Crystal record: NbOCl2Br (C2/m)

This crystal was derived from TaOCl2Br (C2/m) by replacing Ta by Nb.

How was it computed?
We optimised the atoms and lattice with plane-wave r2SCAN+D3(BJ) in our DFT code, keeping the symmetry. We then ran G0W0@r2SCAN (VASP) on the result. For comparison we relaxed it with rVV10 (our DFT code).

Computing times, on virtual CPUs of a shared AMD EPYC server
Method | k-points | One run
r2SCAN+D3(BJ) (our DFT code) | 7×7×7 | 2.2 min on 1 CPU
rVV10 (our DFT code) | 7×7×7 | 86 s on 1 CPU
r2SCAN (our DFT code) | 7×7×7 | 73 s on 1 CPU
r2SCAN-L (VASP) | 7×7×7 | not given
DD-RSH-CAM (our DFT code) | 4×4×4 | 2.2 min on 2 CPUs
HSE06+D3(BJ) (our DFT code) | 4×4×4 | 46 s on 2 CPUs
G0W0@r2SCAN (VASP) | 3×3×3 | not given
One run is the wall time to compute the 10-atom cell from scratch, at fixed geometry with those k-points, plus any analysis of its bands, orbitals and charges, which differs between methods. One run of DD-RSH-CAM (our DFT code) leaves out the run for its permittivity. Semilocal runs correct the energies, forces and stresses of HSE06+D3(BJ) (our DFT code) for a coarse k-mesh, and a single run's time leaves them out.

The G0W0@r2SCAN k-mesh misses a band edge, which was reached by a step of 0.15 eV along the r2SCAN+D3(BJ) bands. The formation energy's elemental references include the Br2 molecule.

Where are the atoms?
{"space_group": "C2/m (No. 12)", "abc_angstrom": [13.094, 3.799, 11.3], "angles": [90, 121.12, 90], "sites": [["O", "4i", 0.6143, 0, 0.1737], ["Cl", "4i", 0.8989, 0, 0.0454], ["Cl", "4i", 0.1128, 0, 0.3881], ["Br", "4i", 0.3426, 0, 0.2995], ["Nb", "4i", 0.1274, 0, 0.1953]]}

What does the calculation predict?
Property | r2SCAN+D3(BJ) | G0W0@r2SCAN | rVV10
Band gap (eV) | 2.49 | 4.00 | 2.10
Formation energy (eV/atom) | −1.872 | n/a | −1.829
Volume per atom (Å³) | 24.06 | n/a | 23.94
Harmonic-mean electron mass (m_e) | 1.198 | n/a | 1.211
Highest TO phonon at Γ (cm⁻¹) | 410 | n/a | 386

In r2SCAN+D3(BJ) the gap is direct; the valence edge is mainly Br p and Cl p; the conduction edge is mainly Nb d.

What is known of its stability?
At 0 K, r2SCAN+D3(BJ) finds it unstable, with imaginary vibration at the zone centre (down to 131i cm⁻¹).